Relaxed structures: ScAuGa

Films of ScAuGa with (11-20) faces were cut to different thicknesses. Each has the bulk's composition, and bare surfaces. The in-plane lattice was held at the bulk's, and all atoms relaxed.

ScAuGa (P63/mmc), relaxed in PBEsol:
{"group": "P6_3/mmc", "cell": {"a": 4.402, "c": 6.331}, "sites": [["Au", "2c", "1/3", "2/3", 0.25], ["Ga", "2d", "1/3", "2/3", 0.75], ["Sc", "2a", 0, 0, 0]]}

The (11-20) surface of ScAuGa (P63/mmc), 4.4 Å film, relaxed in r2SCAN:
12
Lattice="6.5085 0 0 0 7.6246 0 0 0 15.2018" pbc="T T F"
Ga 1.627 1.384 6.275
Ga 4.881 6.241 6.275
Au 4.881 1.319 6.456
Au 1.627 6.306 6.456
Sc 0 3.812 6.855
Sc 3.254 3.812 6.855
Sc 0 0 8.347
Sc 3.254 0 8.347
Au 1.627 2.494 8.746
Au 4.881 5.131 8.746
Ga 4.881 2.428 8.927
Ga 1.627 5.196 8.927

The (11-20) surface of ScAuGa (P63/mmc), 4.4 Å film, relaxed in PBEsol:
12
Lattice="6.3312 0 0 0 7.6252 0 0 0 15.2018" pbc="T T F"
Ga 1.583 1.374 6.276
Ga 4.748 6.252 6.276
Au 4.748 1.331 6.453
Au 1.583 6.294 6.453
Sc 0 3.813 6.843
Sc 3.166 3.813 6.843
Sc 0 0 8.359
Sc 3.166 0 8.359
Au 1.583 2.481 8.749
Au 4.748 5.144 8.749
Ga 4.748 2.439 8.926
Ga 1.583 5.186 8.926

The (11-20) surface of ScAuGa (P63/mmc), 6.6 Å film, relaxed in r2SCAN:
18
Lattice="6.5085 0 0 0 7.6246 0 0 0 17.4037" pbc="T T F"
Ga 1.627 1.324 6.254
Ga 4.881 6.3 6.254
Au 4.881 1.223 6.568
Sc 0 3.812 6.606
Sc 3.254 3.812 6.606
Au 1.627 6.402 6.568
Sc 0 0 8.702
Sc 3.254 0 8.702
Au 1.627 2.419 8.702
Ga 4.881 2.621 8.702
Ga 1.627 5.004 8.702
Au 4.881 5.205 8.702
Au 4.881 1.223 10.836
Sc 0 3.812 10.798
Sc 3.254 3.812 10.798
Au 1.627 6.402 10.836
Ga 1.627 1.324 11.15
Ga 4.881 6.3 11.15

The (11-20) surface of ScAuGa (P63/mmc), 6.6 Å film, relaxed in PBEsol:
18
Lattice="6.3312 0 0 0 7.6252 0 0 0 17.4037" pbc="T T F"
Ga 1.583 1.321 6.266
Ga 4.748 6.304 6.266
Au 4.748 1.227 6.558
Sc 0 3.813 6.603
Sc 3.166 3.813 6.603
Au 1.583 6.398 6.558
Sc 0 0 8.702
Sc 3.166 0 8.702
Au 1.583 2.432 8.702
Ga 4.748 2.609 8.702
Ga 1.583 5.016 8.702
Au 4.748 5.194 8.702
Au 4.748 1.227 10.846
Sc 0 3.813 10.8
Sc 3.166 3.813 10.8
Au 1.583 6.398 10.846
Ga 1.583 1.321 11.138
Ga 4.748 6.304 11.138

The (11-20) surface of ScAuGa (P63/mmc), 8.8 Å film, relaxed in r2SCAN:
24
Lattice="6.5085 0 0 0 7.6246 0 0 0 19.6055" pbc="T T F"
Ga 1.627 1.388 6.268
Ga 4.881 6.237 6.268
Au 4.881 1.206 6.541
Au 1.627 6.419 6.541
Sc 0 3.812 6.637
Sc 3.254 3.812 6.637
Sc 0 0 8.581
Sc 3.254 0 8.581
Au 1.627 2.479 8.745
Ga 4.881 2.605 8.706
Ga 1.627 5.02 8.706
Au 4.881 5.145 8.745
Ga 1.627 1.208 10.899
Au 4.881 1.333 10.861
Au 1.627 6.292 10.861
Ga 4.881 6.417 10.899
Sc 0 3.812 11.024
Sc 3.254 3.812 11.024
Sc 0 0 12.969
Sc 3.254 0 12.969
Au 1.627 2.607 13.065
Au 4.881 5.018 13.065
Ga 4.881 2.425 13.337
Ga 1.627 5.2 13.337

The (11-20) surface of ScAuGa (P63/mmc), 8.8 Å film, relaxed in PBEsol:
24
Lattice="6.3312 0 0 0 7.6252 0 0 0 19.6055" pbc="T T F"
Ga 1.583 1.365 6.28
Ga 4.748 6.26 6.28
Au 4.748 1.23 6.531
Au 1.583 6.395 6.531
Sc 0 3.813 6.624
Sc 3.166 3.813 6.624
Sc 0 0 8.586
Sc 3.166 0 8.586
Au 1.583 2.493 8.733
Ga 4.748 2.593 8.717
Ga 1.583 5.033 8.717
Au 4.748 5.132 8.733
Ga 1.583 1.22 10.889
Au 4.748 1.319 10.872
Au 1.583 6.306 10.872
Ga 4.748 6.405 10.889
Sc 0 3.813 11.019
Sc 3.166 3.813 11.019
Sc 0 0 12.982
Sc 3.166 0 12.982
Au 1.583 2.582 13.074
Au 4.748 5.043 13.074
Ga 4.748 2.447 13.325
Ga 1.583 5.178 13.325
